Relaxed structures: CsRb2IrO4

In CsRb2IrO4, every Ir atom was replaced by Co or Rh. Each began in the structure of CsRb2IrO4, and the atoms and the lattice relaxed within its symmetry.

CsRb2IrO4 (I-4m2), spin-polarized, relaxed in PBEsol (VASP):
{"group": "I-4m2", "cell": {"a": 6.567, "c": 7.597}, "sites": [["Cs", "2a", 0, 0, 0], ["Ir", "2c", 0, 0.5, 0.25], ["O", "8h", 0.2006, 0.2994, 0.25], ["Rb", "2b", 0, 0, 0.5], ["Rb", "2d", 0, 0.5, 0.75]]}

CsRb2IrO4 (I-4m2), spin-polarized, relaxed in r2SCAN (VASP):
{"group": "I-4m2", "cell": {"a": 6.618, "c": 7.681}, "sites": [["Cs", "2a", 0, 0, 0], ["Ir", "2c", 0, 0.5, 0.25], ["O", "8h", 0.1991, 0.3009, 0.25], ["Rb", "2b", 0, 0, 0.5], ["Rb", "2d", 0, 0.5, 0.75]]}

CsRb2IrO4 (I-4m2), spin-polarized, relaxed in vdW-DF2 (SIESTA):
{"group": "I-4m2", "cell": {"a": 6.746, "c": 7.833}, "sites": [["Cs", "2a", 0, 0, 0], ["Ir", "2c", 0, 0.5, 0.25], ["O", "8h", 0.2001, 0.2999, 0.25], ["Rb", "2b", 0, 0, 0.5], ["Rb", "2d", 0, 0.5, 0.75]]}

CsRb2CoO4 (I-4m2), spin-polarized, relaxed in PBEsol (VASP):
{"group": "I-4m2", "cell": {"a": 6.428, "c": 7.764}, "sites": [["Co", "2c", 0, 0.5, 0.25], ["Cs", "2a", 0, 0, 0], ["O", "8h", 0.1925, 0.3075, 0.25], ["Rb", "2b", 0, 0, 0.5], ["Rb", "2d", 0, 0.5, 0.75]]}

CsRb2CoO4 (I-4m2), spin-polarized, relaxed in r2SCAN (VASP):
{"group": "I-4m2", "cell": {"a": 6.483, "c": 7.836}, "sites": [["Co", "2c", 0, 0.5, 0.25], ["Cs", "2a", 0, 0, 0], ["O", "8h", 0.1914, 0.3086, 0.25], ["Rb", "2b", 0, 0, 0.5], ["Rb", "2d", 0, 0.5, 0.75]]}

CsRb2CoO4 (I-4m2), spin-polarized, relaxed in vdW-DF2 (SIESTA):
{"group": "I-4m2", "cell": {"a": 6.628, "c": 7.978}, "sites": [["Co", "2c", 0, 0.5, 0.25], ["Cs", "2a", 0, 0, 0], ["O", "8h", 0.1931, 0.3069, 0.25], ["Rb", "2b", 0, 0, 0.5], ["Rb", "2d", 0, 0.5, 0.75]]}

CsRb2RhO4 (I-4m2), spin-polarized, relaxed in PBEsol (VASP):
{"group": "I-4m2", "cell": {"a": 6.548, "c": 7.507}, "sites": [["Cs", "2a", 0, 0, 0], ["O", "8h", 0.2, 0.3, 0.25], ["Rb", "2b", 0, 0, 0.5], ["Rb", "2d", 0, 0.5, 0.75], ["Rh", "2c", 0, 0.5, 0.25]]}

CsRb2RhO4 (I-4m2), spin-polarized, relaxed in r2SCAN (VASP):
{"group": "I-4m2", "cell": {"a": 6.606, "c": 7.596}, "sites": [["Cs", "2a", 0, 0, 0], ["O", "8h", 0.1987, 0.3013, 0.25], ["Rb", "2b", 0, 0, 0.5], ["Rb", "2d", 0, 0.5, 0.75], ["Rh", "2c", 0, 0.5, 0.25]]}

CsRb2RhO4 (I-4m2), spin-polarized, relaxed in vdW-DF2 (SIESTA):
{"group": "I-4m2", "cell": {"a": 6.76, "c": 7.756}, "sites": [["Cs", "2a", 0, 0, 0], ["O", "8h", 0.201, 0.299, 0.25], ["Rb", "2b", 0, 0, 0.5], ["Rb", "2d", 0, 0.5, 0.75], ["Rh", "2c", 0, 0.5, 0.25]]}
